Pd2Ni12CuAg (Cmmm)

This crystal was built from IrNi6Cu (Fmmm) by replacing 50% of the Cu by Ag in an ordered pattern, then replacing Ir by Pd.

r2SCAN: meta-GGA DFT (VASP), gave the structure
PBEsol: plane-wave DFT (VASP), relaxed for itself
SevenNet-0: machine-learned potential, relaxed for itself
BEEF-vdW: plane-wave DFT (VASP), at the r2SCAN geometry

Computing times, on virtual CPUs of a shared AMD EPYC server
Method | k-points | One run
r2SCAN (VASP) | 6×5×5 | 6.9 min on 16 CPUs
PBEsol (VASP) | 6×5×5 | 2.5 min on 12 CPUs
BEEF-vdW (VASP) | 6×5×5 | 4.7 min on 6 CPUs
SevenNet-0 | n/a | under 1 s on 1 CPU
One run is the wall time to compute the 16-atom cell from scratch, at fixed geometry with those k-points, plus any analysis of its bands, orbitals and charges, which differs between methods.

r2SCAN tends to overstate a metal's moments. BEEF-vdW is a GGA with nonlocal correlation for dispersion forces, fitted with surface chemistry in mind. The density of states is a broadened average over interpolated bands, and can be 20% or more from the value at the Fermi level itself. The spins were started parallel, and another order may lie lower.

The crystal is orthorhombic, Cmmm (No. 65), with a = 6.961 Å, b = 10.395 Å, c = 5.157 Å. Its sites are Ni 4j (0, 0.2519, 1/2), 4i (0, 0.2486, 0), 16r (0.256, 0.1346, 0.244); Ag 2d (0, 0, 1/2); Cu 2b (0, 1/2, 0); Pd 2a (0, 0, 0), 2c (0, 1/2, 1/2).

At 0 K, SevenNet-0 finds no imaginary vibration in a supercell of 32 atoms. In r2SCAN it is unstable against its elements.

Property | Method and value
Formation energy (eV/atom) | r2SCAN gives 0.086, PBEsol gives 0.079, SevenNet-0 gives 0.085
Spin moment per atom (μB) | r2SCAN gives 0.57, PBEsol gives 0.48, BEEF-vdW gives 0.48
Volume per atom (Å³) | r2SCAN gives 11.66, PBEsol gives 11.43, SevenNet-0 gives 11.95
Bulk modulus (GPa) | SevenNet-0 gives 183
Density of states within 0.4 eV of E_F (states/eV per atom) | r2SCAN gives 1.10, PBEsol gives 1.45, BEEF-vdW gives 1.39

It has no band gap in r2SCAN, and the states at the Fermi level are mainly Ni d. r2SCAN in the program GPAW has no result, as it didn't converge within the allowed steps.